Tetragonal VGeSi from first principles

This crystal was derived from WGeSi (P4/nmm; itself made from WSi2 by substitution) by replacing W by V.

Method
The geometry is from PBEsol (420 eV cutoff) under symmetry constraints. Values from the machine-learned potential PET-OMat-S follow a separate relaxation.

Computing times, on virtual CPUs of a shared Intel Xeon (Granite Rapids) server
Method | k-points | One run
PBEsol | 11×11×5 | 28 s on 1 CPU
r2SCAN | 11×11×5 | 17 s on 1 CPU
PET-OMat-S | n/a | under 1 s on 1 CPU
One run is the wall time to compute the 6-atom cell from scratch, at fixed geometry with those k-points, plus any analysis of its bands, orbitals and charges, which differs between methods.

The plasma energy is the unscreened one, from the bands' slopes on the Fermi surface, which was sampled on a fine grid of its own, and not on the k-mesh. It is not the plasmon's energy, which is shifted by transitions between bands. Among metals that have been measured, Drude fits to optical data mostly come within 10% of such values for simple and noble metals. They are up to about 40% lower for transition metals and their compounds, and lower still for strongly correlated ones. The mean over directions is a root mean square. The resistivity is only the part that phonons cause in a perfect, ordered crystal, by the Boltzmann equation with harmonic phonons and no thermal expansion. In tests, half of 39 compounds measured 1.2 to 2 times PBEsol's, in part from their defects. A third measured more, carbides often several times as much, and a few somewhat less. The mean over directions is the inverse of the mean conductivity, and is near a polycrystal's value.

Structure
The crystal is tetragonal (P4/nmm). Its primitive cell in POSCAR format:
VGeSi
1.0
3.1721 0 0
0 3.1721 0
0 0 7.9899
Si Ge V
2 2 2
Direct
0.5 0 0.0802
0 0.5 0.9198
0.5 0 0.4048
0 0.5 0.5952
0.5 0 0.7589
0 0.5 0.2411

Stability
At 0 K, PBEsol finds no imaginary vibration in a supercell of 108 atoms.

Properties
Method | Formation energy (eV/atom) | Volume per atom (Å³) | Resistivity from phonons at 300 K (mean over directions), in μΩ cm | Drude plasma energy (mean over directions), in eV
PBEsol | −0.362 | 13.40 | 12.7 | 4.51
PET-OMat-S | −0.243 | 13.93 | n/a | n/a

It has no band gap in PBEsol, and the states at the Fermi level are mainly V d.